Relaxed structures: MnB4

Biaxial strain was applied to MnB4 in the (100) plane. Positive strain is tensile. The atoms and the rest of the lattice relaxed, so that the only stress is the imposed one.

MnB4 (Immm), -2.4% biaxial strain in the (100) plane, spin-polarized, relaxed in PBEsol (Quantum ESPRESSO):
{"group": "Immm", "cell": {"a": 2.966, "b": 4.479, "c": 5.219}, "sites": [["B", "8l", 0, 0.2056, 0.34], ["Mn", "2a", 0, 0, 0]]}

MnB4 (Immm), -2.4% biaxial strain in the (100) plane, spin-polarized, relaxed in r2SCAN (VASP):
{"group": "Immm", "cell": {"a": 2.977, "b": 4.507, "c": 5.217}, "sites": [["B", "8l", 0, 0.205, 0.3401], ["Mn", "2a", 0, 0, 0]]}

MnB4 (Immm), -1.2% biaxial strain in the (100) plane, spin-polarized, relaxed in PBEsol (Quantum ESPRESSO):
{"group": "Immm", "cell": {"a": 2.948, "b": 4.534, "c": 5.283}, "sites": [["B", "8l", 0, 0.2044, 0.3403], ["Mn", "2a", 0, 0, 0]]}

MnB4 (Immm), -1.2% biaxial strain in the (100) plane, spin-polarized, relaxed in r2SCAN (VASP):
{"group": "Immm", "cell": {"a": 2.962, "b": 4.562, "c": 5.282}, "sites": [["B", "8l", 0, 0.204, 0.3403], ["Mn", "2a", 0, 0, 0]]}

MnB4 (Immm), +1.2% biaxial strain in the (100) plane, spin-polarized, relaxed in PBEsol (Quantum ESPRESSO):
{"group": "Immm", "cell": {"a": 2.917, "b": 4.644, "c": 5.411}, "sites": [["B", "8l", 0, 0.2028, 0.3408], ["Mn", "2a", 0, 0, 0]]}

MnB4 (Immm), +1.2% biaxial strain in the (100) plane, spin-polarized, relaxed in r2SCAN (VASP):
{"group": "Immm", "cell": {"a": 2.936, "b": 4.673, "c": 5.41}, "sites": [["B", "8l", 0, 0.2026, 0.3408], ["Mn", "2a", 0, 0, 0]]}

MnB4 (Immm), +2.4% biaxial strain in the (100) plane, spin-polarized, relaxed in PBEsol (Quantum ESPRESSO):
{"group": "Immm", "cell": {"a": 2.903, "b": 4.699, "c": 5.475}, "sites": [["B", "8l", 0, 0.2022, 0.3411], ["Mn", "2a", 0, 0, 0]]}

MnB4 (Immm), +2.4% biaxial strain in the (100) plane, spin-polarized, relaxed in r2SCAN (VASP):
{"group": "Immm", "cell": {"a": 2.923, "b": 4.729, "c": 5.474}, "sites": [["B", "8l", 0, 0.2022, 0.3411], ["Mn", "2a", 0, 0, 0]]}

MnB4 (Immm), +2.4% biaxial strain in the (100) plane, other dimensions held, spin-polarized, relaxed in PBEsol (Quantum ESPRESSO):
{"group": "Immm", "cell": {"a": 2.932, "b": 4.699, "c": 5.475}, "sites": [["B", "8l", 0, 0.2027, 0.3409], ["Mn", "2a", 0, 0, 0]]}

MnB4 (Immm), +2.4% biaxial strain in the (100) plane, other dimensions held, spin-polarized, relaxed in r2SCAN (VASP):
{"group": "Immm", "cell": {"a": 2.948, "b": 4.729, "c": 5.474}, "sites": [["B", "8l", 0, 0.2025, 0.3409], ["Mn", "2a", 0, 0, 0]]}
